Relaxed structures: Hf2S

In strained Hf2S, one S atom in 8 was replaced by Cl or Br. All runs used one cell of 24 atoms, in which the atoms and the lattice normal to the strained plane relaxed.

Hf2S (Cmcm), under -0.75% of biaxial strain in the (11-20) plane, relaxed in PBE (VASP):
{"group": "Cmcm", "cell": {"a": 3.406, "b": 5.814, "c": 11.701}, "sites": [["Hf", "8f", 0, 0.3317, 0.6009], ["S", "4c", 0, 0.0032, 0.25]]}

Cl substituting for S in Hf2S (Cmcm), under -0.75% of biaxial strain in the (11-20) plane, 1 in 8, relaxed in PBE (VASP):
{"group": "Fmm2", "cell": {"a": 6.802, "b": 23.403, "c": 11.628}, "sites": [["Cl", "4a", 0, 0, 0.3736], ["Hf", "8c", 0, 0.0741, 0.041], ["Hf", "8c", 0, 0.0761, 0.5439], ["Hf", "8c", 0, 0.1756, 0.2089], ["Hf", "8c", 0, 0.1767, 0.7091], ["Hf", "16e", 0.2451, 0.0761, 0.7894], ["Hf", "16e", 0.2494, 0.1756, 0.9591], ["S", "4a", 0, 0, 0.8727], ["S", "8b", 0.25, 0.25, 0.126], ["S", "8c", 0, 0.2497, 0.3769], ["S", "8d", 0.2486, 0, 0.624]]}

Br substituting for S in Hf2S (Cmcm), under -0.75% of biaxial strain in the (11-20) plane, 1 in 8, relaxed in PBE (VASP):
{"group": "Fmm2", "cell": {"a": 6.844, "b": 23.403, "c": 11.628}, "sites": [["Br", "4a", 0, 0, 0.3726], ["Hf", "8c", 0, 0.0741, 0.0408], ["Hf", "8c", 0, 0.0775, 0.5464], ["Hf", "8c", 0, 0.1758, 0.2091], ["Hf", "8c", 0, 0.1779, 0.7094], ["Hf", "16e", 0.2405, 0.0775, 0.7877], ["Hf", "16e", 0.2491, 0.1757, 0.9595], ["S", "4a", 0, 0, 0.8718], ["S", "8b", 0.25, 0.25, 0.1262], ["S", "8c", 0, 0.2496, 0.378], ["S", "8d", 0.2478, 0, 0.6236]]}
